Ru3Pt2Ni3 (P4mm)

Ru3Pt2Ni3 was modelled from Fe3Pt2Ni3 (P4mm; itself made from Fe3Pt by substitution) by replacing Fe by Ru.

Method
PBEsol: plane-wave DFT (Quantum ESPRESSO), gave the structure
PET-OMat-S: machine-learned potential, relaxed for itself
rev-vdW-DF2: plane-wave DFT (VASP), relaxed for itself

Computing times, on virtual CPUs of a shared server
Method | k-points | One run
PBEsol (Quantum ESPRESSO) | 10×10×5 | 2.4 min on 8 CPUs
rev-vdW-DF2 (VASP) | 10×10×5 | not given
rSCAN (VASP) | 10×10×5 | not given
PET-OMat-S | n/a | under 1 s on 1 CPU
One run is the wall time to compute the 8-atom cell from scratch, at fixed geometry with those k-points, plus any analysis of its bands, orbitals and charges, which differs between methods.

The density of states is a broadened average over interpolated bands, and can be 20% or more from the value at the Fermi level itself. The properties listed below are for a state with no moment on Ni.

Structure
The crystal is tetragonal (P4mm). Its primitive cell in POSCAR format:
Ru3Pt2Ni3
1.0
2.6411 0 2.6411
2.6411 0 -2.6411
0 7.2839 0
Ru Ni Pt
3 3 2
Direct
0.5 0 0.2505
0 0.5 0.2505
0.5 0.5 0.5019
0.5 0.5 0.995
0.5 0 0.7519
0 0.5 0.7519
0 0 0.9905
0 0 0.5077

Properties
Method | Formation energy (eV/atom) | Volume per atom (Å³) | Bulk modulus (GPa) | Density of states at E_F (states/eV per atom)
PBEsol | 0.019 | 12.70 | n/a | 1.29
PET-OMat-S | 0.018 | 13.19 | 239 | n/a
rev-vdW-DF2 | 0.016 | 12.98 | n/a | 1.34

It has no band gap in PBEsol, and the states at the Fermi level are mainly Ni d and Ru d.

Stability
At 0 K, PET-OMat-S finds no imaginary vibration in a supercell of 32 atoms.